Relaxed structures: Ga3AlP3As

In Ga3AlP3As, a fraction x of the Al atoms was replaced by In. Every composition used one cell of 16 atoms with 2 of these sites, and the atoms and the lattice relaxed.

Ga6AlInP6As2 (P1), relaxed in PBEsol (VASP):
16
Lattice="-1.9603 1.1332 -6.411 3.9213 -6.8009 -0.0037 -3.9215 -6.801 -0.0032" pbc="T T T"
Ga -1.948 -12.426 -6.414
Ga -0.014 -9.106 -6.371
Ga -1.973 -5.644 -6.38
Ga 0.015 -2.293 -6.394
P 2.046 -5.7 -4.051
P 0.007 -2.186 -4.051
P -0.006 -9.077 -4.007
P -2.047 -5.709 -4.032
Ga -1.96 -7.931 -3.28
Ga -1.959 -1.128 -3.278
Al -0.002 -11.337 -3.195
In 0 -4.54 -3.179
P 0.001 -11.331 -0.8
As -1.961 -7.938 -0.847
As 1.961 -7.936 -0.818
P 0 -4.533 -0.662

Ga3InP3As (P1), relaxed in PBEsol (VASP):
16
Lattice="-1.9771 1.1402 -6.4729 3.9541 -6.8671 -0.0077 -3.9537 -6.8669 -0.0079" pbc="T T T"
Ga -1.976 -12.576 -6.487
Ga -1.976 -5.709 -6.479
Ga 0 -9.177 -6.436
Ga 0 -2.31 -6.428
P 0 -9.072 -4.084
P -1.977 -5.816 -4.131
P 1.977 -5.816 -4.13
P 0 -2.205 -4.076
Ga -1.977 -8.009 -3.32
Ga -1.977 -1.142 -3.312
In 0 -11.447 -3.218
In 0 -4.58 -3.21
As -1.976 -8.016 -0.865
As 1.978 -8.017 -0.864
P 0 -11.443 -0.681
P 0 -4.576 -0.673
